Relaxed structures: HgIn2Se4

In HgIn2Se4, a fraction x of the Se atoms was replaced by Te. Every composition used one cell of 7 atoms with 4 of these sites, and the atoms and the lattice relaxed.

HgIn2Se4 (P-42m), relaxed in AM05 (VASP):
{"group": "P-42m", "cell": {"a": 5.818, "c": 6.024}, "sites": [["Hg", "1a", 0, 0, 0], ["In", "2f", 0, 0.5, 0.5], ["Se", "4n", 0.2753, 0.2753, 0.2347]]}

HgIn2Se4 (P-42m), relaxed in r2SCAN+D3(BJ) (VASP):
{"group": "P-42m", "cell": {"a": 5.801, "c": 5.977}, "sites": [["Hg", "1a", 0, 0, 0], ["In", "2f", 0, 0.5, 0.5], ["Se", "4n", 0.277, 0.277, 0.2338]]}

HgIn2Se4 (P-42m), relaxed in HSE12 (our DFT code):
{"group": "P-42m", "cell": {"a": 5.826, "c": 6.051}, "sites": [["Hg", "1a", 0, 0, 0], ["In", "2f", 0, 0.5, 0.5], ["Se", "4n", 0.2721, 0.2721, 0.239]]}

HgIn2Se4 (P-42m), relaxed in optB88-vdW (CP2K):
{"group": "P-42m", "cell": {"a": 5.894, "c": 6.063}, "sites": [["Hg", "1a", 0, 0, 0], ["In", "2f", 0, 0.5, 0.5], ["Se", "4n", 0.2808, 0.2808, 0.2307]]}

HgIn2TeSe3 (Cm), relaxed in PBEsol (our DFT code):
{"group": "Cm", "cell": {"a": 8.26, "b": 8.397, "c": 6.055, "beta": 91.93}, "sites": [["Hg", "2a", 0, 0, 0.0028], ["In", "4b", 0.2516, 0.2461, 0.5045], ["Se", "2a", 0.2753, 0, 0.243], ["Se", "4b", 0.0081, 0.2708, 0.7679], ["Te", "2a", 0.2053, 0.5, 0.2094]]}

HgIn2TeSe3 (Cm), relaxed in r2SCAN (our DFT code):
{"group": "Cm", "cell": {"a": 8.349, "b": 8.485, "c": 6.165, "beta": 91.86}, "sites": [["Hg", "2a", 0.4993, 0.5, 0.0026], ["In", "4b", 0.2517, 0.2451, 0.5049], ["Se", "2a", 0.2709, 0, 0.2488], ["Se", "4b", 0.0079, 0.2666, 0.7606], ["Te", "2a", 0.2107, 0.5, 0.2176]]}

HgIn2TeSe3 (Cm), relaxed in AM05 (VASP):
{"group": "Cm", "cell": {"a": 8.306, "b": 8.471, "c": 6.136, "beta": 92.12}, "sites": [["Hg", "2a", 0.4989, 0.5, 0.0023], ["In", "4b", 0.2515, 0.2455, 0.5043], ["Se", "2a", 0.2723, 0, 0.2479], ["Se", "4b", 0.0087, 0.2671, 0.7634], ["Te", "2a", 0.2083, 0.5, 0.2144]]}

HgIn2TeSe3 (Cm), relaxed in r2SCAN+D3(BJ) (VASP):
{"group": "Cm", "cell": {"a": 8.305, "b": 8.419, "c": 6.105, "beta": 91.67}, "sites": [["Hg", "2a", 0.4997, 0.5, 0.0032], ["In", "4b", 0.2519, 0.2454, 0.505], ["Se", "2a", 0.2732, 0, 0.2458], ["Se", "4b", 0.0074, 0.2693, 0.763], ["Te", "2a", 0.2086, 0.5, 0.2149]]}

HgIn2TeSe3 (Cm), relaxed in mBEEF (VASP):
{"group": "Cm", "cell": {"a": 8.369, "b": 8.57, "c": 6.231, "beta": 92.0}, "sites": [["Hg", "2a", 0.497, 0.5, 0.0071], ["In", "4b", 0.2506, 0.2433, 0.5028], ["Se", "2a", 0.269, 0, 0.252], ["Se", "4b", 0.0082, 0.2595, 0.7557], ["Te", "2a", 0.2165, 0.5, 0.2239]]}

HgIn2TeSe3 (Cm), relaxed in HSE12 (our DFT code):
{"group": "Cm", "cell": {"a": 8.322, "b": 8.479, "c": 6.166, "beta": 92.01}, "sites": [["Hg", "2a", 0.4997, 0.5, 0.0008], ["In", "4b", 0.2514, 0.2452, 0.5047], ["Se", "2a", 0.2689, 0, 0.2519], ["Se", "4b", 0.0081, 0.2645, 0.759], ["Te", "2a", 0.2126, 0.5, 0.2198]]}

HgIn2Te2Se2 (P2), relaxed in PBEsol (our DFT code):
{"group": "P2", "cell": {"a": 6.057, "b": 5.894, "c": 6.197, "beta": 92.07}, "sites": [["Hg", "1a", 0, 0.9977, 0], ["In", "1b", 0, 0.5084, 0.5], ["In", "1d", 0.5, 0.9866, 0.5], ["Se", "2e", 0.2622, 0.7227, 0.2424], ["Te", "2e", 0.2914, 0.2809, 0.7848]]}

HgIn2Te2Se2 (P2), relaxed in r2SCAN (our DFT code):
{"group": "P2", "cell": {"a": 6.12, "b": 5.97, "c": 6.312, "beta": 92.1}, "sites": [["Hg", "1a", 0, 0.0005, 0], ["In", "1b", 0, 0.5094, 0.5], ["In", "1d", 0.5, 0.9845, 0.5], ["Se", "2e", 0.2578, 0.7273, 0.2491], ["Te", "2e", 0.287, 0.2755, 0.777]]}

HgIn2Te2Se2 (P2), relaxed in AM05 (VASP):
{"group": "P2", "cell": {"a": 6.085, "b": 5.96, "c": 6.271, "beta": 92.34}, "sites": [["Hg", "1a", 0, 0.0002, 0], ["In", "1b", 0, 0.5088, 0.5], ["In", "1d", 0.5, 0.9859, 0.5], ["Se", "2e", 0.2584, 0.7259, 0.2471], ["Te", "2e", 0.2894, 0.2766, 0.7806]]}

HgIn2Te2Se2 (P2), relaxed in r2SCAN+D3(BJ) (VASP):
{"group": "P2", "cell": {"a": 6.086, "b": 5.918, "c": 6.254, "beta": 91.9}, "sites": [["Hg", "1a", 0, 0.9996, 0], ["In", "1b", 0, 0.5089, 0.5], ["In", "1d", 0.5, 0.9847, 0.5], ["Se", "2e", 0.2605, 0.725, 0.2462], ["Te", "2e", 0.2887, 0.2784, 0.7794]]}

HgIn2Te2Se2 (P2), relaxed in mBEEF (VASP):
{"group": "P2", "cell": {"a": 6.175, "b": 6.002, "c": 6.359, "beta": 92.1}, "sites": [["Hg", "1a", 0, 0.013, 0], ["In", "1b", 0, 0.508, 0.5], ["In", "1d", 0.5, 0.9775, 0.5], ["Se", "2e", 0.2503, 0.7321, 0.2521], ["Te", "2e", 0.2837, 0.2686, 0.7714]]}

HgIn2Te2Se2 (P2), relaxed in HSE12 (our DFT code):
{"group": "P2", "cell": {"a": 6.092, "b": 5.974, "c": 6.301, "beta": 92.28}, "sites": [["Hg", "1a", 0, 0.9994, 0], ["In", "1b", 0, 0.5097, 0.5], ["In", "1d", 0.5, 0.9856, 0.5], ["Se", "2e", 0.2561, 0.7292, 0.2511], ["Te", "2e", 0.2857, 0.2734, 0.7757]]}

HgIn2Te2Se2 (P2), relaxed in optB88-vdW (CP2K):
{"group": "P2", "cell": {"a": 6.191, "b": 6.016, "c": 6.353, "beta": 91.79}, "sites": [["Hg", "1a", 0, 0.9947, 0], ["In", "1b", 0, 0.5092, 0.5], ["In", "1d", 0.5, 0.9874, 0.5], ["Se", "2e", 0.2654, 0.7215, 0.2443], ["Te", "2e", 0.2911, 0.2829, 0.7824]]}

HgIn2Te3Se (Cm), relaxed in PBEsol (our DFT code):
{"group": "Cm", "cell": {"a": 8.681, "b": 8.577, "c": 6.238, "beta": 91.48}, "sites": [["Hg", "2a", 0.4996, 0.5, 0.9999], ["In", "4b", 0.2487, 0.2562, 0.5055], ["Se", "2a", 0.2358, 0.5, 0.7586], ["Te", "2a", 0.2812, 0, 0.7837], ["Te", "4b", 0.493, 0.2171, 0.2234]]}

HgIn2Te3Se (Cm), relaxed in r2SCAN (our DFT code):
{"group": "Cm", "cell": {"a": 8.79, "b": 8.677, "c": 6.361, "beta": 91.49}, "sites": [["Hg", "2a", 0.0012, 0, 0.0008], ["In", "4b", 0.2485, 0.2573, 0.5054], ["Se", "2a", 0.24, 0.5, 0.7521], ["Te", "2a", 0.276, 0, 0.7751], ["Te", "4b", 0.4929, 0.2219, 0.2306]]}

HgIn2Te3Se (Cm), relaxed in AM05 (VASP):
{"group": "Cm", "cell": {"a": 8.763, "b": 8.626, "c": 6.317, "beta": 91.74}, "sites": [["Hg", "2a", 0.001, 0, 0.0006], ["In", "4b", 0.2486, 0.2564, 0.505], ["Se", "2a", 0.24, 0.5, 0.7537], ["Te", "2a", 0.2776, 0, 0.7799], ["Te", "4b", 0.4921, 0.2197, 0.2279]]}

HgIn2Te3Se (Cm), relaxed in r2SCAN+D3(BJ) (VASP):
{"group": "Cm", "cell": {"a": 8.717, "b": 8.627, "c": 6.296, "beta": 91.3}, "sites": [["Hg", "2a", 0.0006, 0, 0.0009], ["In", "4b", 0.2485, 0.2571, 0.5057], ["Se", "2a", 0.2371, 0.5, 0.7551], ["Te", "2a", 0.2785, 0, 0.7773], ["Te", "4b", 0.4934, 0.2198, 0.2277]]}

HgIn2Te3Se (Cm), relaxed in mBEEF (VASP):
{"group": "Cm", "cell": {"a": 8.882, "b": 8.713, "c": 6.394, "beta": 91.22}, "sites": [["Hg", "2a", 0.0123, 0, 0.0119], ["In", "4b", 0.2432, 0.2585, 0.5031], ["Se", "2a", 0.2503, 0.5, 0.7476], ["Te", "2a", 0.2708, 0, 0.7678], ["Te", "4b", 0.4901, 0.2254, 0.2332]]}

HgIn2Te3Se (Cm), relaxed in HSE12 (our DFT code):
{"group": "Cm", "cell": {"a": 8.775, "b": 8.642, "c": 6.352, "beta": 91.66}, "sites": [["Hg", "2a", 0.0005, 0, 0.9994], ["In", "4b", 0.2489, 0.2568, 0.5052], ["Se", "2a", 0.2418, 0.5, 0.75], ["Te", "2a", 0.2745, 0, 0.7748], ["Te", "4b", 0.4927, 0.2232, 0.2327]]}

HgIn2Te4 (P-42m), relaxed in HSE06 (our DFT code):
{"group": "P-42m", "cell": {"a": 6.273, "c": 6.436}, "sites": [["Hg", "1a", 0, 0, 0], ["In", "2f", 0, 0.5, 0.5], ["Te", "4n", 0.2728, 0.2728, 0.232]]}

HgIn2Te4 (P-42m), relaxed in PBEsol (our DFT code):
{"group": "P-42m", "cell": {"a": 6.198, "c": 6.303}, "sites": [["Hg", "1a", 0, 0, 0], ["In", "2f", 0, 0.5, 0.5], ["Te", "4n", 0.2788, 0.2788, 0.2232]]}

HgIn2Te4 (P-42m), relaxed in r2SCAN (our DFT code):
{"group": "P-42m", "cell": {"a": 6.28, "c": 6.436}, "sites": [["Hg", "1a", 0, 0, 0], ["In", "2f", 0, 0.5, 0.5], ["Te", "4n", 0.2737, 0.2737, 0.2308]]}

HgIn2Te4 (P-42m), relaxed in AM05 (VASP):
{"group": "P-42m", "cell": {"a": 6.245, "c": 6.385}, "sites": [["Hg", "1a", 0, 0, 0], ["In", "2f", 0, 0.5, 0.5], ["Te", "4n", 0.2756, 0.2756, 0.2277]]}

HgIn2Te4 (P-42m), relaxed in r2SCAN+D3(BJ) (VASP):
{"group": "P-42m", "cell": {"a": 6.234, "c": 6.373}, "sites": [["Hg", "1a", 0, 0, 0], ["In", "2f", 0, 0.5, 0.5], ["Te", "4n", 0.276, 0.276, 0.2281]]}

HgIn2Te4 (P-42m), relaxed in mBEEF (VASP):
{"group": "P-42m", "cell": {"a": 6.326, "c": 6.448}, "sites": [["Hg", "1a", 0, 0, 0], ["In", "2f", 0, 0.5, 0.5], ["Te", "4n", 0.2676, 0.2676, 0.2341]]}

HgIn2Te4 (P-42m), relaxed in HSE12 (our DFT code):
{"group": "P-42m", "cell": {"a": 6.258, "c": 6.421}, "sites": [["Hg", "1a", 0, 0, 0], ["In", "2f", 0, 0.5, 0.5], ["Te", "4n", 0.2726, 0.2726, 0.2323]]}

HgIn2Te4 (P-42m), relaxed in optB88-vdW (CP2K):
{"group": "P-42m", "cell": {"a": 6.344, "c": 6.481}, "sites": [["Hg", "1a", 0, 0, 0], ["In", "2f", 0, 0.5, 0.5], ["Te", "4n", 0.2798, 0.2798, 0.2261]]}
